Crystal record: RbNaCdS2 (I-4m2)

The starting structure is a calculated one from the Alexandria database (agm002293429).

Method
We optimised the atoms and lattice with plane-wave r2SCAN in VASP, keeping the symmetry. We then ran the hybrid HSE06 (VASP) on the result.

Computing times, on virtual CPUs of a shared Intel Xeon server
Method | k-points | One run
r2SCAN (VASP) | 6×6×6 | 82 s on 1 CPU
TPSS (VASP) | 6×6×6 | 1.7 min on 1 CPU
HSE03 (VASP) | 4×4×4 | 3.1 min on 4 CPUs
HSE06 (VASP) | 4×4×4 | 3.6 min on 4 CPUs
One run is the wall time to compute the 5-atom cell from scratch, at fixed geometry with those k-points, plus any analysis of its bands, orbitals and charges, which differs between methods.

The formation energy's elemental references include the S8 molecule. A mobility here is the drift mobility that phonons alone allow, with no impurities, defects or alloy disorder; a Hall mobility can be 0.6 to 2 times that. It is from the Boltzmann equation at the r2SCAN geometry, with bands fitted to a separate HSE06 run and spin–orbit coupling added. The phonons and couplings are PBEsol's, as the program for them takes no meta-GGA. The phonons are adjusted to match the speeds of sound and zone-centre vibrations of r2SCAN (VASP), and PBEsol's permittivity is lowered by a rule tuned to measured ones. In tests with r2SCAN the mobility was 0.7 to 1.2 times the highest measured one for the purest crystals (Si, Ge, GaAs and InP). Across 33 crystals this ratio was typically 1.3, as it was with PBEsol, and between 0.8 and 5 in four cases out of five. A change of under about 10% can be numerical.

Structure
data_RbNaCdS2
_symmetry_space_group_name_H-M 'I-4m2'
_symmetry_Int_Tables_number 119
_cell_length_a 4.367
_cell_length_b 4.367
_cell_length_c 13.939
_cell_angle_alpha 90
_cell_angle_beta 90
_cell_angle_gamma 90
loop_
_atom_site_label
_atom_site_fract_x
_atom_site_fract_y
_atom_site_fract_z
Na1 0.5 0 0.25
S1 0 0 0.3563
Rb1 0 0 0
Cd1 0 0.5 0.25

Properties
Method | Band gap (eV) | Formation energy (eV/atom) | Volume per atom (Å³) | Electron mobility at 300 K (mean over directions), in cm²/(V s)
r2SCAN | 2.06 | −1.124 | 26.58 | 81
HSE06 | 2.57 | n/a | n/a | n/a

In r2SCAN the gap is direct; the valence edge is mainly S p; the conduction edge is mainly Cd s, S s and S p. Local-orbital LDA in the program GPAW disagrees on the band gap, giving 1.31 eV. LDA in the program ABINIT disagrees on the band gap, giving 1.35 eV.

Stability
At 0 K, r2SCAN finds no imaginary vibration at the zone centre.